Relaxed structures: InGaSeTe

In a sheet of InGaSeTe, every In atom was replaced by Cu, Ag, Au or Tl. Each began in the structure of InGaSeTe, and the atoms and the in-plane lattice relaxed within its symmetry.

A sheet of InGaSeTe, relaxed in PBEsol (VASP):
4
Lattice="4.0078 0 0 -2.0039 3.4709 0 0 0 18.2107" pbc="T T F"
Te 2.004 1.157 6.507
In 0 0 8.046
Ga 0 0 10.648
Se 2.004 1.157 11.713

A sheet of CuGaSeTe, unstable to distortion according to a learned potential, relaxed in PBEsol (VASP):
4
Lattice="3.8898 0 0 -1.9449 3.3687 0 0 0 17.9001" pbc="T T F"
Te 1.945 1.123 6.879
Cu 0 0 7.833
Ga 0 0 10.206
Se 1.945 1.123 11.329

A sheet of AgGaSeTe, unstable to distortion according to a learned potential, relaxed in PBEsol (VASP):
4
Lattice="3.6679 0 0 -1.834 3.1765 0 0 0 18.0437" pbc="T T F"
Te 1.834 1.059 6.239
Ag 0 0 8.02
Ga 0 0 10.533
Se 1.834 1.059 11.755

A sheet of AuGaSeTe, unstable to distortion according to a learned potential, relaxed in PBEsol (VASP):
4
Lattice="3.8892 0 0 -1.9446 3.3681 0 0 0 18.0437" pbc="T T F"
Te 1.945 1.123 6.582
Au 0 0 7.979
Ga 0 0 10.438
Se 1.945 1.123 11.547

A sheet of AgGaSeTe, held on the lattice of InGaSeTe, relaxed in PBEsol (VASP):
4
Lattice="4.0085 0 0 -2.0042 3.4715 0 0 0 18.2107" pbc="T T F"
Te 2.004 1.157 6.729
Ag 0 0 8.03
Ga 0 0 10.543
Se 2.004 1.157 11.613
